Relaxed structures: Sn2S3Se

The amount of As in Sn2S3Se was varied, by putting it in place of one S atom (site 2 of 3) in cells of 24 and 12 atoms. In each cell the atoms and the lattice relaxed.

Sn2S3Se (C2/m), relaxed in PBE+D3(BJ) (VASP):
{"group": "C2/m", "cell": {"a": 24.312, "b": 3.714, "c": 6.421, "beta": 105.24}, "sites": [["S", "4i", 0.0624, 0, 0.7292], ["S", "4i", 0.0624, 0.5, 0.2285], ["S", "4i", 0.1871, 0.5, 0.0189], ["Se", "4i", 0.1808, 0, 0.5155], ["Sn", "2a", 0, 0, 0], ["Sn", "2d", 0, 0.5, 0.5], ["Sn", "4i", 0.2494, 0, 0.2459]]}

As substituting for S (site 2 of 3) in Sn2S3Se (C2/m), 8.33% As, spin-polarized, relaxed in PBE+D3(BJ) (VASP):
24
Lattice="-1.5958 3.7202 6.1606 1.6015 3.7398 -6.1709 -12.2756 -1.8745 0.1974" pbc="T T T"
S -0.34 3.729 -4.492
Se -3.618 3.766 -3.162
Se -7.07 1.865 -2.884
S -10.312 1.865 -1.499
Sn -5.748 0.01 -1.376
S -1.146 1.866 -1.403
Sn -5.72 3.713 -1.379
S -1.146 5.598 -1.404
As -4.342 1.862 0.031
S -4.582 5.6 -0.036
S -7.79 -0.051 0.236
Sn -12.266 1.857 0.186
S -7.774 3.765 0.229
S -11.116 -0.008 1.584
Sn -6.662 1.855 1.56
S -11.101 3.715 1.573
Sn -6.55 5.588 1.621
S -1.944 3.734 1.675
Se -5.218 3.693 3.013
Sn -0.798 1.86 3.072
Se -8.648 1.848 3.345
Sn -13.05 3.715 3.269
S -11.912 1.842 4.664
Sn -13.858 1.844 6.353

As substituting for S (site 2 of 3) in Sn2S3Se (C2/m), 16.7% As, relaxed in PBE+D3(BJ) (VASP):
12
Lattice="0 3.6912 0 -1.577 0 6.187 12.3939 -1.8456 -0.1236" pbc="T T T"
Sn 0.019 0 0.006
S 4.49 1.846 0.054
Sn 5.714 0 1.405
S 1.186 1.846 1.397
S 10.462 1.846 1.583
Se 7.106 1.846 2.874
Se 3.646 0 3.126
Sn -0.76 1.846 3.104
S 0.398 0 4.503
Sn 4.955 1.846 4.617
S 9.669 0 4.674
As 6.411 0 6.068
